Relaxed structures: TiSe2

In TiSe2, one Ti atom in 9 was replaced by Cd or Au. All runs used one cell of 27 atoms, in which the atoms and the lattice relaxed.

TiSe2 (P-3m1), relaxed in r2SCAN+D3(BJ)-ATM:
{"group": "P-3m1", "cell": {"a": 3.54, "c": 6.1}, "sites": [["Se", "2d", "1/3", "2/3", 0.7505], ["Ti", "1a", 0, 0, 0]]}

Cd substituting for Ti in TiSe2 (P-3m1), 1 in 9, relaxed in r2SCAN+D3(BJ):
{"group": "R-3m", "cell": {"a": 10.723, "c": 17.912}, "sites": [["Cd", "3a", 0, 0, 0], ["Se", "18h", 0.0929, 0.5465, 0.5793], ["Se", "18h", 0.1099, 0.2199, 0.2498], ["Se", "18h", 0.1104, 0.5552, 0.2485], ["Ti", "6c", 0, 0, 0.3345], ["Ti", "18f", 0, 0.3331, 0]]}

Cd substituting for Ti in TiSe2 (P-3m1), 1 in 9, relaxed in rVV10:
{"group": "R-3m", "cell": {"a": 10.881, "c": 18.042}, "sites": [["Cd", "3a", 0, 0, 0], ["Se", "18h", 0.0919, 0.5459, 0.5784], ["Se", "18h", 0.1098, 0.2197, 0.2489], ["Se", "18h", 0.1104, 0.5552, 0.2477], ["Ti", "6c", 0, 0, 0.3347], ["Ti", "18f", 0, 0.3337, 0]]}

Cd substituting for Ti in TiSe2 (P-3m1), 1 in 9, relaxed in r2SCAN+D3(BJ)-ATM:
{"group": "R-3m", "cell": {"a": 10.739, "c": 18.047}, "sites": [["Cd", "3a", 0, 0, 0], ["Se", "18h", 0.0927, 0.5464, 0.5799], ["Se", "18h", 0.1099, 0.2198, 0.2505], ["Se", "18h", 0.1105, 0.5552, 0.2492], ["Ti", "6c", 0, 0, 0.3345], ["Ti", "18f", 0, 0.333, 0]]}

Cd substituting for Ti in TiSe2 (P-3m1), 1 in 9, relaxed in HSE06+D3(BJ):
{"group": "R-3m", "cell": {"a": 10.532, "c": 17.239}, "sites": [["Cd", "3a", 0, 0, 0], ["Se", "18h", 0.0933, 0.5466, 0.575], ["Se", "18h", 0.1099, 0.555, 0.2451], ["Se", "18h", 0.11, 0.2201, 0.2467], ["Ti", "6c", 0, 0, 0.3348], ["Ti", "18f", 0, 0.3331, 0]]}

Au substituting for Ti in TiSe2 (P-3m1), 1 in 9, relaxed in r2SCAN+D3(BJ):
{"group": "R-3m", "cell": {"a": 10.659, "c": 18.012}, "sites": [["Au", "3a", 0, 0, 0], ["Se", "18h", 0.103, 0.5515, 0.5818], ["Se", "18h", 0.1097, 0.2194, 0.249], ["Se", "18h", 0.1103, 0.5552, 0.2487], ["Ti", "6c", 0, 0, 0.3356], ["Ti", "18f", 0, 0.3367, 0]]}

Au substituting for Ti in TiSe2 (P-3m1), 1 in 9, relaxed in rVV10:
{"group": "R-3m", "cell": {"a": 10.818, "c": 18.014}, "sites": [["Au", "3a", 0, 0, 0], ["Se", "18h", 0.0998, 0.5499, 0.5793], ["Se", "18h", 0.1096, 0.2192, 0.2479], ["Se", "18h", 0.11, 0.555, 0.2473], ["Ti", "6c", 0, 0, 0.3358], ["Ti", "18f", 0, 0.3365, 0]]}

Au substituting for Ti in TiSe2 (P-3m1), 1 in 9, relaxed in r2SCAN+D3(BJ)-ATM:
{"group": "R-3m", "cell": {"a": 10.677, "c": 18.185}, "sites": [["Au", "3a", 0, 0, 0], ["Se", "18h", 0.1032, 0.5516, 0.5829], ["Se", "18h", 0.1096, 0.2193, 0.2497], ["Se", "18h", 0.1105, 0.5552, 0.2495], ["Ti", "6c", 0, 0, 0.3357], ["Ti", "18f", 0, 0.337, 0]]}

Au substituting for Ti in TiSe2 (P-3m1), 1 in 9, relaxed in HSE06+D3(BJ):
{"group": "R-3m", "cell": {"a": 10.48, "c": 17.086}, "sites": [["Au", "3a", 0, 0, 0], ["Se", "18h", 0.1009, 0.5504, 0.5736], ["Se", "18h", 0.1087, 0.5543, 0.2443], ["Se", "18h", 0.1102, 0.2204, 0.2465], ["Ti", "6c", 0, 0, 0.3351], ["Ti", "18f", 0, 0.3327, 0]]}
